Relaxed structures: HfCrFe2

The amount of Zr in HfCrFe2 was varied, by putting it in place of one Hf atom in cells of 32 and 16 atoms. In each cell the atoms and the lattice relaxed.

HfCrFe2 (P4/mmm), relaxed in PBEsol (VASP):
{"group": "P4/mmm", "cell": {"a": 2.8, "c": 6.465}, "sites": [["Cr", "1d", 0.5, 0.5, 0.5], ["Fe", "2g", 0, 0, 0.2982], ["Hf", "1c", 0.5, 0.5, 0]]}

HfCrFe2 (P4/mmm), relaxed in r2SCAN (VASP):
{"group": "P4/mmm", "cell": {"a": 2.812, "c": 6.501}, "sites": [["Cr", "1d", 0.5, 0.5, 0.5], ["Fe", "2g", 0, 0, 0.3], ["Hf", "1c", 0.5, 0.5, 0]]}

HfCrFe2 (P4/mmm), relaxed in PBE (CP2K):
{"group": "P4/mmm", "cell": {"a": 2.839, "c": 6.539}, "sites": [["Cr", "1d", 0.5, 0.5, 0.5], ["Fe", "2g", 0, 0, 0.2979], ["Hf", "1c", 0.5, 0.5, 0]]}

Zr substituting for Hf in HfCrFe2 (P4/mmm), 12.5% Zr, relaxed in PBEsol (VASP):
{"group": "I4/mmm", "cell": {"a": 7.925, "c": 12.931}, "sites": [["Cr", "4d", 0, 0.5, 0.25], ["Cr", "4e", 0, 0, 0.2508], ["Cr", "8f", 0.25, 0.25, 0.25], ["Fe", "16n", 0, 0.2498, 0.3514], ["Fe", "16n", 0, 0.2511, 0.1501], ["Hf", "2b", 0, 0, 0.5], ["Hf", "4c", 0, 0.5, 0], ["Hf", "8h", 0.2492, 0.2492, 0], ["Zr", "2a", 0, 0, 0]]}

Zr substituting for Hf in HfCrFe2 (P4/mmm), 12.5% Zr, relaxed in PBE (CP2K):
{"group": "I4/mmm", "cell": {"a": 8.035, "c": 13.085}, "sites": [["Cr", "4d", 0, 0.5, 0.25], ["Cr", "4e", 0, 0, 0.2507], ["Cr", "8f", 0.25, 0.25, 0.25], ["Fe", "16n", 0, 0.2497, 0.3516], ["Fe", "16n", 0, 0.2512, 0.1499], ["Hf", "2b", 0, 0, 0.5], ["Hf", "4c", 0, 0.5, 0], ["Hf", "8h", 0.249, 0.249, 0], ["Zr", "2a", 0, 0, 0]]}

Zr substituting for Hf in HfCrFe2 (P4/mmm), 25% Zr, relaxed in PBEsol (VASP):
{"group": "I4/mmm", "cell": {"a": 5.604, "c": 12.957}, "sites": [["Cr", "4d", 0, 0.5, 0.25], ["Cr", "4e", 0, 0, 0.2502], ["Fe", "16m", 0.2489, 0.2489, 0.3503], ["Hf", "2b", 0, 0, 0.5], ["Hf", "4c", 0, 0.5, 0], ["Zr", "2a", 0, 0, 0]]}

Zr substituting for Hf in HfCrFe2 (P4/mmm), 25% Zr, relaxed in r2SCAN (VASP):
{"group": "I4/mmm", "cell": {"a": 5.629, "c": 13.032}, "sites": [["Cr", "4d", 0, 0.5, 0.25], ["Cr", "4e", 0, 0, 0.2496], ["Fe", "16m", 0.2488, 0.2488, 0.1506], ["Hf", "2a", 0, 0, 0], ["Hf", "4c", 0, 0.5, 0], ["Zr", "2b", 0, 0, 0.5]]}

Zr substituting for Hf in HfCrFe2 (P4/mmm), 25% Zr, relaxed in PBE (CP2K):
{"group": "I4/mmm", "cell": {"a": 5.682, "c": 13.104}, "sites": [["Cr", "4d", 0, 0.5, 0.25], ["Cr", "4e", 0, 0, 0.2498], ["Fe", "16m", 0.2488, 0.2488, 0.3507], ["Hf", "2b", 0, 0, 0.5], ["Hf", "4c", 0, 0.5, 0], ["Zr", "2a", 0, 0, 0]]}
